Orthorhombic Ag2ZnTiS2Te2 from first principles

Ag2ZnTiS2Te2 was modelled from Ag2ZnSnS2Te2 (Fmm2) by replacing Sn by Ti.

Method
r2SCAN: meta-GGA DFT (our DFT code), gave the structure
HSE06: hybrid DFT (our DFT code), relaxed for itself
PBEsol: plane-wave DFT (our DFT code), relaxed for itself
PET-OMAD-S: machine-learned potential, relaxed for itself

Computing times, on virtual CPUs of a shared AMD EPYC server
Method | k-points | One run
r2SCAN (our DFT code) | 7×7×7 | 2.3 min on 1 CPU
PBEsol (our DFT code) | 7×7×7 | 87 s on 1 CPU
r2SCAN+SOC (our DFT code) | 7×7×7 | 2.7 min on 2 CPUs
TASK (VASP) | 7×7×7 | not given
HSE06 (our DFT code) | 7×7×7 | 83 s on 12 CPUs
PET-OMAD-S | n/a | under 1 s on 1 CPU
One run is the wall time to compute the 8-atom cell from scratch, at fixed geometry with those k-points, plus any analysis of its bands, orbitals and charges, which differs between methods.

Spin-orbit coupling is left out of the properties listed below, though the crystal holds Te. The formation energy's elemental references include the S8 molecule. The density of states is a broadened average over interpolated bands, and can be 20% or more from the value at the Fermi level itself.

Properties
Property | Method and value
Band gap (eV) | r2SCAN gives 0.12, HSE06 gives 0.64, PBEsol gives 0.00
Formation energy (eV/atom) | r2SCAN gives −0.588, HSE06 gives −0.594, PBEsol gives −0.440, PET-OMAD-S gives −0.440
Volume per atom (Å³) | r2SCAN gives 25.87, HSE06 gives 26.20, PBEsol gives 24.83, PET-OMAD-S gives 24.97
Bulk modulus (GPa) | PET-OMAD-S gives 57
Density of states at E_F (states/eV per atom) | PBEsol gives 0.13
Highest phonon at Γ (cm⁻¹) | r2SCAN gives 383, PBEsol gives 392, PET-OMAD-S gives 392

Stability
At 0 K, r2SCAN finds no imaginary vibration at the zone centre.

Structure
The crystal is orthorhombic (Fmm2). Its primitive cell in extended XYZ format, in Å:
8
Lattice="0 4.254 6.0366 4.0304 0 6.0366 4.0304 4.254 0" pbc="T T T"
S 6.051 4.254 4.655
S 2.009 4.254 4.655
Zn 4.03 4.254 9.416
Ag 2.015 2.127 6.003
Ag 6.046 6.381 12.039
Ti 4.03 4.254 3.533
Te 4.03 6.463 7.95
Te 4.03 2.045 7.95